Relaxed structures: PtMoSe3Te

One point defect at a time was put into PtMoSe3Te: Mo vacancy; Te-on-Pt antisite. The perfect cell has 24 atoms. Its lattice was held, and the atoms relaxed.

PtMoSe3Te (P3m1), relaxed in rev-vdW-DF2 (VASP):
{"group": "P3m1", "cell": {"a": 3.488, "c": 12.634}, "sites": [["Mo", "1b", "1/3", "2/3", 0.2371], ["Pt", "1a", 0, 0, 0.7568], ["Se", "1a", 0, 0, 0.1109], ["Se", "1b", "1/3", "2/3", 0.6312], ["Se", "1b", "1/3", "2/3", 0.8805], ["Te", "1a", 0, 0, 0.3836]]}

A neutral Mo vacancy in PtMoSe3Te (P3m1), 24-atom cell, relaxed in rev-vdW-DF2 (VASP):
{"group": "P3m1", "cell": {"a": 6.976, "c": 12.634}, "sites": [["Mo", "3d", 0.504, 0.008, 0.7664], ["Pt", "1b", "1/3", "2/3", 0.2444], ["Pt", "3d", 0.3397, 0.1698, 0.249], ["Se", "1a", 0, 0, 0.1243], ["Se", "1a", 0, 0, 0.3688], ["Se", "1b", "1/3", "2/3", 0.8881], ["Se", "3d", 0.0102, 0.5051, 0.3718], ["Se", "3d", 0.3206, 0.1603, 0.8794], ["Se", "3d", 0.5016, 0.0032, 0.1187], ["Te", "1b", "1/3", "2/3", 0.6222], ["Te", "3d", 0.3347, 0.1673, 0.6119]]}

A neutral Te-on-Pt antisite in PtMoSe3Te (P3m1), 24-atom cell, relaxed in rev-vdW-DF2 (VASP):
{"group": "P3m1", "cell": {"a": 6.976, "c": 12.634}, "sites": [["Mo", "1c", "2/3", "1/3", 0.762], ["Mo", "3d", 0.1668, 0.3336, 0.7623], ["Pt", "3d", 0.0005, 0.5002, 0.2444], ["Se", "1a", 0, 0, 0.8884], ["Se", "1c", "2/3", "1/3", 0.1211], ["Se", "1c", "2/3", "1/3", 0.3685], ["Se", "3d", 0.1801, 0.3602, 0.3782], ["Se", "3d", 0.1813, 0.3626, 0.1113], ["Se", "3d", 0.5007, 0.0013, 0.8879], ["Te", "1a", 0, 0, 0.2437], ["Te", "1a", 0, 0, 0.6158], ["Te", "3d", 0.5002, 0.0004, 0.616]]}
